RbCaV3O9 (P-6c2)

The starting structure is that of KCaP3O9 (P-6c2), with P replaced by V, and K replaced by Rb.

Method
VASP relaxed the atoms and the lattice in PBE+U, with PBE PAW potentials (O, Ca_pv, V_pv, Rb_sv), a 520 eV cutoff, Gaussian smearing of 0.05 eV, U = 3.25 eV on V d and 4×4×2 k-points along the computed cell's own vectors. r2SCAN was run once at that geometry, with no U, from the same starting spins. The spins are collinear and spin–orbit coupling is left out, so no moment has an orbital part. An atom's moment is the part within a sphere round it, so the atoms' moments needn't add up to the cell's.

Computing times, on virtual CPUs of a shared Intel Xeon server
Method | k-points | Work | Runs | Total CPU time
PBE+U (VASP) | 4×4×2 | 1 cell of 28 atoms, relaxed | 4 | 2.9 h
r2SCAN (VASP) | 4×4×2 | 1 cell of 28 atoms, fixed geometry | 1 | 70 min
A total includes any relaxation, mostly from another method's geometry, and further runs for band edges, spin states, other properties or references, whose cells and meshes can differ.

The PBE+U formation energy is against the pure elements, each relaxed by the same method but with no U on V. It includes the fitted corrections of Wang et al. (2021) that the Materials Project uses: −0.687 eV for each O and −1.700 eV for each V. In a test on known compounds, such values lay typically 0.05 eV per atom from measured enthalpies, and over 0.18 in one case of ten. It doesn't show whether the crystal is stable against other compounds.

Structure
The crystal is hexagonal, P-6c2 (No. 188), with a = 7.495 Å, c = 10.933 Å. These and the sites are of the conventional cell, and the computed one has 28 atoms.

Element | Site | Position | Spin moment in PBE+U (μB) | Spin moment in r2SCAN (μB)
O | 12l | 0.0720, 0.4147, 0.1237 | 0.00 | 0.00
O | 6k | 0.2463, 0.2002, 1/4 | 0.00 | 0.00
Ca | 2c | 1/3, 2/3, 0 | 0.00 | 0.00
V | 6k | 0.0513, 0.2772, 1/4 | 0.00 | 0.00
Rb | 2e | 2/3, 1/3, 0 | 0.00 | 0.00

Results
Property | Method and value
Net spin moment of the 28-atom cell | PBE+U gives 0.00 μB, r2SCAN gives 0.00 μB
Formation energy | PBE+U gives −2.604 eV/atom
Volume | PBE+U gives 18.99 Å³ per atom

In PBE+U the state given has no atom with a moment of 0.1 μB or more, and a gap at the computed k-points. Its spins started with sizes of 3 μB on V. The crystal was first relaxed from a start with parallel spins, and two other patterns of signs were then tried at that geometry. Both ended with much the same moments as the first. An order that wasn't tried may lie lower. The relaxation kept the symmetry of the atoms and their starting spins. Any distortions of under 0.02 Å were then averaged out.